Relaxed structures: RuIrAgCu

In RuIrAgCu, every Ag atom was replaced by Al or Pt. Each began in the structure of RuIrAgCu, and the atoms and the lattice relaxed within its symmetry.

RuIrAgCu (P3m1), relaxed in optB86b-vdW (VASP):
{"group": "P3m1", "cell": {"a": 2.721, "c": 8.922}, "sites": [["Ag", "1a", 0, 0, 0.4912], ["Cu", "1b", "1/3", "2/3", 0.2396], ["Ir", "1b", "1/3", "2/3", 0.7673], ["Ru", "1a", 0, 0, 0.002]]}

RuIrPtCu (P3m1), relaxed in optB86b-vdW (VASP):
{"group": "P3m1", "cell": {"a": 2.715, "c": 8.759}, "sites": [["Cu", "1b", "1/3", "2/3", 0.2445], ["Ir", "1b", "1/3", "2/3", 0.7621], ["Pt", "1a", 0, 0, 0.492], ["Ru", "1a", 0, 0, 0.0015]]}

RuIrPtCu (P3m1), relaxed in r2SCAN (our DFT code):
{"group": "P3m1", "cell": {"a": 2.706, "c": 8.739}, "sites": [["Cu", "1b", "1/3", "2/3", 0.2445], ["Ir", "1b", "1/3", "2/3", 0.7628], ["Pt", "1a", 0, 0, 0.4914], ["Ru", "1a", 0, 0, 0.0014]]}
